Crystal record: CaAu2ZrSe4 (I-4m2)

CaAu2ZrSe4 was derived from SrAu2ZrSe4 (Imm2; itself made from GdAgSe2 by substitution) by replacing Sr by Ca.

How was it computed?
PBE: plane-wave DFT (Quantum ESPRESSO), gave the structure
PET-OMAD-S: machine-learned potential, relaxed for itself

Computing times, on virtual CPUs of a shared server
Method | k-points | One run
PBE (Quantum ESPRESSO) | 9×9×9 | 2.8 min on 8 CPUs
PET-OMAD-S | n/a | under 1 s on 1 CPU
One run is the wall time to compute the 8-atom cell from scratch, at fixed geometry with those k-points, plus any analysis of its bands, orbitals and charges, which differs between methods.

A machine-learned potential finds that this structure, once disturbed, distorts and gains at least 158 meV per atom. The density of states is a broadened average over interpolated bands, and can be 20% or more from the value at the Fermi level itself.

What does the calculation predict?
Formation energy (eV/atom): PBE gives −0.781, PET-OMAD-S gives −0.764
Volume per atom (Å³): PBE gives 24.76, PET-OMAD-S gives 22.89
Density of states at E_F (states/eV per atom): PBE gives 0.30

It has no band gap in PBE.

What is known of its stability?
At 0 K, PET-OMAD-S finds it unstable, with imaginary vibration at the zone centre (down to 81i cm⁻¹).

Where are the atoms?
The crystal is tetragonal (I-4m2). Its primitive cell in POSCAR format:
CaAu2ZrSe4
1.0
-2.7276 2.7276 6.657
2.7276 -2.7276 6.657
2.7276 2.7276 -6.657
Se Ca Zr Au
4 1 1 2
Direct
0.0371 0.0371 0
0.2491 0.7491 0.5
0.4429 0.4429 0
0.7309 0.2309 0.5
0.49 0.99 0.5
0.24 0.24 0
0.74 0.74 0
0.99 0.49 0.5